Relaxed structures: Cu3Al

In Cu3Al, every Cu atom was replaced by Co, Ni or Pt. Each began in the structure of Cu3Al, and the atoms and the lattice relaxed within its symmetry.

Cu3Al (Fm-3m), relaxed in rev-vdW-DF2 (VASP):
{"group": "Fm-3m", "cell": {"a": 5.823}, "sites": [["Al", "4b", 0, 0, 0.5], ["Cu", "4a", 0, 0, 0], ["Cu", "8c", 0.25, 0.25, 0.25]]}

Co3Al (Fm-3m), spin-polarized, relaxed in rev-vdW-DF2 (VASP):
{"group": "Fm-3m", "cell": {"a": 5.627}, "sites": [["Al", "4b", 0, 0, 0.5], ["Co", "4a", 0, 0, 0], ["Co", "8c", 0.25, 0.25, 0.25]]}

Co3Al (Fm-3m), spin-polarized, relaxed in optPBE-vdW (VASP):
{"group": "Fm-3m", "cell": {"a": 5.678}, "sites": [["Al", "4b", 0, 0, 0.5], ["Co", "4a", 0, 0, 0], ["Co", "8c", 0.25, 0.25, 0.25]]}

Co3Al (Fm-3m), spin-polarized, relaxed in SCAN (GPAW):
{"group": "Fm-3m", "cell": {"a": 5.654}, "sites": [["Al", "4b", 0, 0, 0.5], ["Co", "4a", 0, 0, 0], ["Co", "8c", 0.25, 0.25, 0.25]]}

Co3Al (Fm-3m), spin-polarized, relaxed in HSE06 (our DFT code):
{"group": "Fm-3m", "cell": {"a": 5.761}, "sites": [["Al", "4b", 0, 0, 0.5], ["Co", "4a", 0, 0, 0], ["Co", "8c", 0.25, 0.25, 0.25]]}

Ni3Al (Fm-3m), unstable to distortion according to a learned potential, relaxed in r2SCAN (our DFT code):
{"group": "Fm-3m", "cell": {"a": 5.604}, "sites": [["Al", "4b", 0, 0, 0.5], ["Ni", "4a", 0, 0, 0], ["Ni", "8c", 0.25, 0.25, 0.25]]}

Ni3Al (Fm-3m), unstable to distortion according to a learned potential, relaxed in rev-vdW-DF2 (VASP):
{"group": "Fm-3m", "cell": {"a": 5.636}, "sites": [["Al", "4b", 0, 0, 0.5], ["Ni", "4a", 0, 0, 0], ["Ni", "8c", 0.25, 0.25, 0.25]]}

Ni3Al (Fm-3m), unstable to distortion according to a learned potential, relaxed in optPBE-vdW (VASP):
{"group": "Fm-3m", "cell": {"a": 5.687}, "sites": [["Al", "4b", 0, 0, 0.5], ["Ni", "4a", 0, 0, 0], ["Ni", "8c", 0.25, 0.25, 0.25]]}

Ni3Al (Fm-3m), unstable to distortion according to a learned potential, relaxed in SCAN (GPAW):
{"group": "Fm-3m", "cell": {"a": 5.58}, "sites": [["Al", "4b", 0, 0, 0.5], ["Ni", "4a", 0, 0, 0], ["Ni", "8c", 0.25, 0.25, 0.25]]}

Ni3Al (Fm-3m), unstable to distortion according to a learned potential, relaxed in HSE06 (our DFT code):
{"group": "Fm-3m", "cell": {"a": 5.603}, "sites": [["Al", "4b", 0, 0, 0.5], ["Ni", "4a", 0, 0, 0], ["Ni", "8c", 0.25, 0.25, 0.25]]}

Pt3Al (Fm-3m), unstable to distortion according to a learned potential, relaxed in r2SCAN (our DFT code):
{"group": "Fm-3m", "cell": {"a": 6.228}, "sites": [["Al", "4b", 0, 0, 0.5], ["Pt", "4a", 0, 0, 0], ["Pt", "8c", 0.25, 0.25, 0.25]]}

Pt3Al (Fm-3m), unstable to distortion according to a learned potential, relaxed in PBEsol (our DFT code):
{"group": "Fm-3m", "cell": {"a": 6.204}, "sites": [["Al", "4b", 0, 0, 0.5], ["Pt", "4a", 0, 0, 0], ["Pt", "8c", 0.25, 0.25, 0.25]]}

Pt3Al (Fm-3m), unstable to distortion according to a learned potential, relaxed in rev-vdW-DF2 (VASP):
{"group": "Fm-3m", "cell": {"a": 6.249}, "sites": [["Al", "4b", 0, 0, 0.5], ["Pt", "4a", 0, 0, 0], ["Pt", "8c", 0.25, 0.25, 0.25]]}

Pt3Al (Fm-3m), unstable to distortion according to a learned potential, relaxed in optPBE-vdW (VASP):
{"group": "Fm-3m", "cell": {"a": 6.304}, "sites": [["Al", "4b", 0, 0, 0.5], ["Pt", "4a", 0, 0, 0], ["Pt", "8c", 0.25, 0.25, 0.25]]}

Pt3Al (Fm-3m), unstable to distortion according to a learned potential, relaxed in SCAN (GPAW):
{"group": "Fm-3m", "cell": {"a": 6.18}, "sites": [["Al", "4b", 0, 0, 0.5], ["Pt", "4a", 0, 0, 0], ["Pt", "8c", 0.25, 0.25, 0.25]]}

Pt3Al (Fm-3m), unstable to distortion according to a learned potential, relaxed in HSE06 (our DFT code):
{"group": "Fm-3m", "cell": {"a": 6.216}, "sites": [["Al", "4b", 0, 0, 0.5], ["Pt", "4a", 0, 0, 0], ["Pt", "8c", 0.25, 0.25, 0.25]]}

Pt3Al (Fm-3m), held on the lattice of Cu3Al, relaxed in r2SCAN (our DFT code):
{"group": "Fm-3m", "cell": {"a": 5.782}, "sites": [["Al", "4b", 0, 0, 0.5], ["Pt", "4a", 0, 0, 0], ["Pt", "8c", 0.25, 0.25, 0.25]]}

Pt3Al (Fm-3m), held on the lattice of Cu3Al, relaxed in PBEsol (our DFT code):
{"group": "Fm-3m", "cell": {"a": 5.768}, "sites": [["Al", "4b", 0, 0, 0.5], ["Pt", "4a", 0, 0, 0], ["Pt", "8c", 0.25, 0.25, 0.25]]}

Pt3Al (Fm-3m), held on the lattice of Cu3Al, relaxed in rev-vdW-DF2 (VASP):
{"group": "Fm-3m", "cell": {"a": 5.823}, "sites": [["Al", "4b", 0, 0, 0.5], ["Pt", "4a", 0, 0, 0], ["Pt", "8c", 0.25, 0.25, 0.25]]}

Pt3Al (Fm-3m), held on the lattice of Cu3Al, relaxed in optPBE-vdW (VASP):
{"group": "Fm-3m", "cell": {"a": 5.882}, "sites": [["Al", "4b", 0, 0, 0.5], ["Pt", "4a", 0, 0, 0], ["Pt", "8c", 0.25, 0.25, 0.25]]}

Pt3Al (Fm-3m), held on the lattice of Cu3Al, relaxed in SCAN (GPAW):
{"group": "Fm-3m", "cell": {"a": 5.75}, "sites": [["Al", "4b", 0, 0, 0.5], ["Pt", "4a", 0, 0, 0], ["Pt", "8c", 0.25, 0.25, 0.25]]}

Pt3Al (Fm-3m), held on the lattice of Cu3Al, relaxed in HSE06 (our DFT code):
{"group": "Fm-3m", "cell": {"a": 5.847}, "sites": [["Al", "4b", 0, 0, 0.5], ["Pt", "4a", 0, 0, 0], ["Pt", "8c", 0.25, 0.25, 0.25]]}
